Relaxed structures: GaAl3BAs5

The Al and Ga atoms of GaAl3BAs5 were arranged in different patterns on the sites that they share. All patterns used one cell of 20 atoms with 8 of these sites, and the atoms and the lattice relaxed.

GaAl3BAs5 (R3m), R3m order with 14% unlike pairs, relaxed in HSE06 (VASP):
{"group": "R3m", "cell": {"a": 3.895, "c": 48.017}, "sites": [["Al", "3a", 0, 0, 0.0012], ["Al", "3a", 0, 0, 0.4038], ["Al", "3a", 0, 0, 0.5985], ["As", "3a", 0, 0, 0.0522], ["As", "3a", 0, 0, 0.247], ["As", "3a", 0, 0, 0.4551], ["As", "3a", 0, 0, 0.6495], ["As", "3a", 0, 0, 0.8447], ["B", "3a", 0, 0, 0.8017], ["Ga", "3a", 0, 0, 0.1961]]}

GaAl3BAs5 (R3m), R3m order with 14% unlike pairs, relaxed in PBEsol (VASP):
{"group": "R3m", "cell": {"a": 3.896, "c": 48.016}, "sites": [["Al", "3a", 0, 0, 0.0012], ["Al", "3a", 0, 0, 0.404], ["Al", "3a", 0, 0, 0.5984], ["As", "3a", 0, 0, 0.0522], ["As", "3a", 0, 0, 0.2468], ["As", "3a", 0, 0, 0.4553], ["As", "3a", 0, 0, 0.6495], ["As", "3a", 0, 0, 0.8447], ["B", "3a", 0, 0, 0.8017], ["Ga", "3a", 0, 0, 0.1961]]}

GaAl3BAs5 (R3m), R3m order with 14% unlike pairs, relaxed in r2SCAN (VASP):
{"group": "R3m", "cell": {"a": 3.902, "c": 47.965}, "sites": [["Al", "3a", 0, 0, 0.0011], ["Al", "3a", 0, 0, 0.4036], ["Al", "3a", 0, 0, 0.5985], ["As", "3a", 0, 0, 0.0521], ["As", "3a", 0, 0, 0.2471], ["As", "3a", 0, 0, 0.455], ["As", "3a", 0, 0, 0.6495], ["As", "3a", 0, 0, 0.8449], ["B", "3a", 0, 0, 0.8018], ["Ga", "3a", 0, 0, 0.1962]]}

GaAl3BAs5 (R3m), R3m order with 29% unlike pairs, relaxed in HSE06 (VASP):
{"group": "R3m", "cell": {"a": 3.894, "c": 48.103}, "sites": [["Al", "3a", 0, 0, 0.5963], ["Al", "3a", 0, 0, 0.8037], ["Al", "3a", 0, 0, 0.9988], ["As", "3a", 0, 0, 0.1553], ["As", "3a", 0, 0, 0.3503], ["As", "3a", 0, 0, 0.5451], ["As", "3a", 0, 0, 0.7528], ["As", "3a", 0, 0, 0.9479], ["B", "3a", 0, 0, 0.1985], ["Ga", "3a", 0, 0, 0.4012]]}

GaAl3BAs5 (R3m), R3m order with 29% unlike pairs, relaxed in PBEsol (VASP):
{"group": "R3m", "cell": {"a": 3.895, "c": 48.125}, "sites": [["Al", "3a", 0, 0, 0.0011], ["Al", "3a", 0, 0, 0.1964], ["Al", "3a", 0, 0, 0.4037], ["As", "3a", 0, 0, 0.052], ["As", "3a", 0, 0, 0.2473], ["As", "3a", 0, 0, 0.455], ["As", "3a", 0, 0, 0.6495], ["As", "3a", 0, 0, 0.8446], ["B", "3a", 0, 0, 0.8015], ["Ga", "3a", 0, 0, 0.5989]]}

GaAl3BAs5 (R3m), R3m order with 29% unlike pairs, relaxed in r2SCAN (VASP):
{"group": "R3m", "cell": {"a": 3.901, "c": 48.066}, "sites": [["Al", "3a", 0, 0, 0.5965], ["Al", "3a", 0, 0, 0.8036], ["Al", "3a", 0, 0, 0.9989], ["As", "3a", 0, 0, 0.1552], ["As", "3a", 0, 0, 0.3503], ["As", "3a", 0, 0, 0.5453], ["As", "3a", 0, 0, 0.7527], ["As", "3a", 0, 0, 0.948], ["B", "3a", 0, 0, 0.1984], ["Ga", "3a", 0, 0, 0.4011]]}

GaAl3BAs5 (R3m), R3m order with 21% unlike pairs, relaxed in HSE06 (VASP):
{"group": "R3m", "cell": {"a": 3.893, "c": 96.199}, "sites": [["Al", "3a", 0, 0, 0.0006], ["Al", "3a", 0, 0, 0.0982], ["Al", "3a", 0, 0, 0.5007], ["Al", "3a", 0, 0, 0.5981], ["Al", "3a", 0, 0, 0.7018], ["Al", "3a", 0, 0, 0.7994], ["As", "3a", 0, 0, 0.026], ["As", "3a", 0, 0, 0.1236], ["As", "3a", 0, 0, 0.2274], ["As", "3a", 0, 0, 0.3248], ["As", "3a", 0, 0, 0.4223], ["As", "3a", 0, 0, 0.5261], ["As", "3a", 0, 0, 0.6236], ["As", "3a", 0, 0, 0.7274], ["As", "3a", 0, 0, 0.8248], ["As", "3a", 0, 0, 0.9223], ["B", "3a", 0, 0, 0.4008], ["B", "3a", 0, 0, 0.9007], ["Ga", "3a", 0, 0, 0.2019], ["Ga", "3a", 0, 0, 0.2994]]}

GaAl3BAs5 (R3m), R3m order with 21% unlike pairs, relaxed in PBEsol (VASP):
{"group": "R3m", "cell": {"a": 3.894, "c": 96.244}, "sites": [["Al", "3a", 0, 0, 0.2005], ["Al", "3a", 0, 0, 0.2982], ["Al", "3a", 0, 0, 0.4019], ["Al", "3a", 0, 0, 0.4992], ["Al", "3a", 0, 0, 0.9018], ["Al", "3a", 0, 0, 0.9995], ["As", "3a", 0, 0, 0.0778], ["As", "3a", 0, 0, 0.1751], ["As", "3a", 0, 0, 0.2725], ["As", "3a", 0, 0, 0.3764], ["As", "3a", 0, 0, 0.4738], ["As", "3a", 0, 0, 0.5778], ["As", "3a", 0, 0, 0.6753], ["As", "3a", 0, 0, 0.7726], ["As", "3a", 0, 0, 0.8764], ["As", "3a", 0, 0, 0.974], ["B", "3a", 0, 0, 0.0994], ["B", "3a", 0, 0, 0.5993], ["Ga", "3a", 0, 0, 0.7006], ["Ga", "3a", 0, 0, 0.798]]}

GaAl3BAs5 (R3m), R3m order with 21% unlike pairs, relaxed in r2SCAN (VASP):
{"group": "R3m", "cell": {"a": 3.9, "c": 96.122}, "sites": [["Al", "3a", 0, 0, 0.0005], ["Al", "3a", 0, 0, 0.0982], ["Al", "3a", 0, 0, 0.5007], ["Al", "3a", 0, 0, 0.5982], ["Al", "3a", 0, 0, 0.7017], ["Al", "3a", 0, 0, 0.7994], ["As", "3a", 0, 0, 0.026], ["As", "3a", 0, 0, 0.1236], ["As", "3a", 0, 0, 0.2273], ["As", "3a", 0, 0, 0.3248], ["As", "3a", 0, 0, 0.4224], ["As", "3a", 0, 0, 0.5261], ["As", "3a", 0, 0, 0.6236], ["As", "3a", 0, 0, 0.7273], ["As", "3a", 0, 0, 0.8249], ["As", "3a", 0, 0, 0.9224], ["B", "3a", 0, 0, 0.4008], ["B", "3a", 0, 0, 0.9007], ["Ga", "3a", 0, 0, 0.2019], ["Ga", "3a", 0, 0, 0.2994]]}

GaAl3BAs5 (R3m), R3m order with 7% unlike pairs, relaxed in HSE06 (VASP):
{"group": "R3m", "cell": {"a": 3.892, "c": 96.19}, "sites": [["Al", "3a", 0, 0, 0.0006], ["Al", "3a", 0, 0, 0.0982], ["Al", "3a", 0, 0, 0.2994], ["Al", "3a", 0, 0, 0.5981], ["Al", "3a", 0, 0, 0.7019], ["Al", "3a", 0, 0, 0.7995], ["As", "3a", 0, 0, 0.026], ["As", "3a", 0, 0, 0.1236], ["As", "3a", 0, 0, 0.2274], ["As", "3a", 0, 0, 0.3248], ["As", "3a", 0, 0, 0.4223], ["As", "3a", 0, 0, 0.5261], ["As", "3a", 0, 0, 0.6235], ["As", "3a", 0, 0, 0.7275], ["As", "3a", 0, 0, 0.8249], ["As", "3a", 0, 0, 0.9222], ["B", "3a", 0, 0, 0.4008], ["B", "3a", 0, 0, 0.9007], ["Ga", "3a", 0, 0, 0.2019], ["Ga", "3a", 0, 0, 0.5007]]}

GaAl3BAs5 (R3m), R3m order with 7% unlike pairs, relaxed in PBEsol (VASP):
{"group": "R3m", "cell": {"a": 3.893, "c": 96.238}, "sites": [["Al", "3a", 0, 0, 0.0006], ["Al", "3a", 0, 0, 0.0983], ["Al", "3a", 0, 0, 0.2993], ["Al", "3a", 0, 0, 0.598], ["Al", "3a", 0, 0, 0.7019], ["Al", "3a", 0, 0, 0.7996], ["As", "3a", 0, 0, 0.0261], ["As", "3a", 0, 0, 0.1237], ["As", "3a", 0, 0, 0.2273], ["As", "3a", 0, 0, 0.3247], ["As", "3a", 0, 0, 0.4223], ["As", "3a", 0, 0, 0.5261], ["As", "3a", 0, 0, 0.6234], ["As", "3a", 0, 0, 0.7276], ["As", "3a", 0, 0, 0.825], ["As", "3a", 0, 0, 0.922], ["B", "3a", 0, 0, 0.4008], ["B", "3a", 0, 0, 0.9005], ["Ga", "3a", 0, 0, 0.2018], ["Ga", "3a", 0, 0, 0.5008]]}

GaAl3BAs5 (R3m), R3m order with 7% unlike pairs, relaxed in r2SCAN (VASP):
{"group": "R3m", "cell": {"a": 3.9, "c": 96.118}, "sites": [["Al", "3a", 0, 0, 0.2005], ["Al", "3a", 0, 0, 0.2982], ["Al", "3a", 0, 0, 0.4019], ["Al", "3a", 0, 0, 0.7007], ["Al", "3a", 0, 0, 0.9017], ["Al", "3a", 0, 0, 0.9994], ["As", "3a", 0, 0, 0.0777], ["As", "3a", 0, 0, 0.1751], ["As", "3a", 0, 0, 0.2726], ["As", "3a", 0, 0, 0.3765], ["As", "3a", 0, 0, 0.4739], ["As", "3a", 0, 0, 0.5775], ["As", "3a", 0, 0, 0.6752], ["As", "3a", 0, 0, 0.7728], ["As", "3a", 0, 0, 0.8763], ["As", "3a", 0, 0, 0.974], ["B", "3a", 0, 0, 0.0994], ["B", "3a", 0, 0, 0.5992], ["Ga", "3a", 0, 0, 0.4993], ["Ga", "3a", 0, 0, 0.7982]]}
